Crystal record: Ba3SrMg2As4 (Cm)

This crystal was derived from Ba2MgAs2 (Cmc21) by replacing 25% of the Ba by Sr in an ordered pattern.

Method
r2SCAN: meta-GGA DFT (our DFT code), gave the structure
HSE06: hybrid DFT (VASP), at the r2SCAN geometry
PBEsol: plane-wave DFT (our DFT code), relaxed for itself
mBJ: DFT with a model potential (VASP), at the r2SCAN geometry

Computing times, on virtual CPUs of a shared AMD EPYC server
Method | k-points | One run
r2SCAN (our DFT code) | 6×3×6 | 2.4 min on 1 CPU
PBEsol (our DFT code) | 6×3×6 | 81 s on 1 CPU
mBJ (VASP) | 6×3×6 | not given
HSE06 (VASP) | 3×2×3 | not given
One run is the wall time to compute the 10-atom cell from scratch, at fixed geometry with those k-points, plus any analysis of its bands, orbitals and charges, which differs between methods.

Structure
The crystal is monoclinic (Cm). Its primitive cell in fractional coordinates:
a, b, c = 4.571, 7.957, 9.023 Å; α, β, γ = 90.58°, 75.33°, 90°
Mg 0.4088 0.6453 0.1824
Mg 0.5926 0.1523 0.8148
As 0.1648 0.2279 0.6703
As 0.8336 0.7226 0.3328
As 0.4452 0.3076 0.1097
As 0.5579 0.7917 0.8843
Sr 0.0361 0.4991 0.9278
Ba 0.9619 0.0012 0.0761
Ba 0.2032 0.8257 0.5936
Ba 0.7959 0.3294 0.4082

Properties
Property | Method and value
Band gap (eV) | r2SCAN gives 1.28, HSE06 gives 1.58, PBEsol gives 0.87, mBJ gives 1.47
Formation energy (eV/atom) | r2SCAN gives −1.283, PBEsol gives −1.074
Volume per atom (Å³) | r2SCAN gives 31.75, PBEsol gives 30.65
Mean static permittivity | r2SCAN gives 15.5
Harmonic-mean electron mass (m_e) | r2SCAN gives 0.388, PBEsol gives 0.349
Harmonic-mean hole mass (m_e) | r2SCAN gives 0.49, PBEsol gives 0.39
Long-wavelength refractive index | r2SCAN gives 2.80

In r2SCAN the gap is indirect; the valence edge is mainly As p.

Stability
At 0 K, r2SCAN finds no imaginary vibration at the zone centre. Its r2SCAN energy of mixing from Ba2MgAs2 and Sr2MgAs2 in the Cmc21 structure is −8 meV/atom.